Crystal record: CaB3C3 (R3m)

CaB3C3 was built from LaB3C3 (R3m; itself made from LaB6 by substitution) by replacing La by Ce, then replacing Ce by Ca.

We optimised the atoms and lattice with plane-wave PBEsol in our DFT code, keeping the symmetry.

Computing times, on virtual CPUs of a shared Intel Xeon (Granite Rapids) server
Method | k-points | One run
PBEsol (our DFT code) | 10×10×10 | 25 s on 1 CPU
r2SCAN (VASP) | 10×10×10 | not given
One run is the wall time to compute the 7-atom cell from scratch, at fixed geometry with those k-points, plus any analysis of its bands, orbitals and charges, which differs between methods.

The density of states is a broadened average over interpolated bands, and can be 20% or more from the value at the Fermi level itself. The formation energy's elemental references include diamond-cubic C.

The crystal is trigonal (R3m). Its primitive cell in fractional coordinates:
a, b, c = 4.21, 4.21, 4.21 Å; α, β, γ = 101.5°, 101.5°, 101.5°
B 0.4408 0.7912 0.4408
B 0.4408 0.4408 0.7912
B 0.7912 0.4408 0.4408
C 0.566 0.1649 0.566
C 0.566 0.566 0.1649
C 0.1649 0.566 0.566
Ca 0.0302 0.0302 0.0302

Property | PBEsol
Formation energy (eV/atom) | 0.037
Volume per atom (Å³) | 9.92
Bulk modulus (GPa) | 142
Density of states at E_F (states/eV per atom) | 0.35
Shear modulus (GPa) | 27
Highest phonon at Γ (cm⁻¹) | 1227

It has no band gap in PBEsol, and the states at the Fermi level are mainly C p and B p. The machine-learned potential MACE-MPA-0 has no result, as it relaxes the parent to another structure.

At 0 K, PBEsol finds no imaginary vibration at the zone centre. In PBEsol it is unstable against its elements.